Relaxed structures: PbGeTi2O6

Biaxial strain was applied to PbGeTi2O6 in the (001) plane. Positive strain is tensile. Indices refer to the conventional cell of the ordered crystal (I4mm). The atoms and the rest of the lattice relaxed, so that the only stress is the imposed one.

PbGeTi2O6 (I4mm), -1% biaxial strain in the (001) plane, relaxed in PBE (Quantum ESPRESSO):
{"group": "I4mm", "cell": {"a": 5.303, "c": 9.915}, "sites": [["Ge", "2a", 0, 0, 0.1254], ["O", "4b", 0, 0.5, 0.4743], ["O", "8c", 0.2439, 0.2439, 0.2366], ["Pb", "2a", 0, 0, 0.5677], ["Ti", "4b", 0, 0.5, 0.3009]]}

PbGeTi2O6 (I4mm), -2% biaxial strain in the (001) plane, relaxed in PBE (Quantum ESPRESSO):
{"group": "I4mm", "cell": {"a": 5.249, "c": 10.072}, "sites": [["Ge", "2a", 0, 0, 0.1262], ["O", "4b", 0, 0.5, 0.4732], ["O", "8c", 0.2443, 0.2443, 0.2364], ["Pb", "2a", 0, 0, 0.5675], ["Ti", "4b", 0, 0.5, 0.3022]]}

PbGeTi2O6 (I4mm), -3% biaxial strain in the (001) plane, relaxed in PBE (Quantum ESPRESSO):
{"group": "I4mm", "cell": {"a": 5.195, "c": 10.226}, "sites": [["Ge", "2a", 0, 0, 0.127], ["O", "4b", 0, 0.5, 0.4722], ["O", "8c", 0.2447, 0.2447, 0.2363], ["Pb", "2a", 0, 0, 0.5671], ["Ti", "4b", 0, 0.5, 0.3034]]}

PbGeTi2O6 (I4mm), -3% biaxial strain in the (001) plane, other dimensions held, relaxed in PBE (Quantum ESPRESSO):
{"group": "I4mm", "cell": {"a": 5.195, "c": 9.752}, "sites": [["Ge", "2a", 0, 0, 0.119], ["O", "4b", 0, 0.5, 0.4801], ["O", "8c", 0.2443, 0.2443, 0.2359], ["Pb", "2a", 0, 0, 0.5619], ["Ti", "4b", 0, 0.5, 0.3028]]}
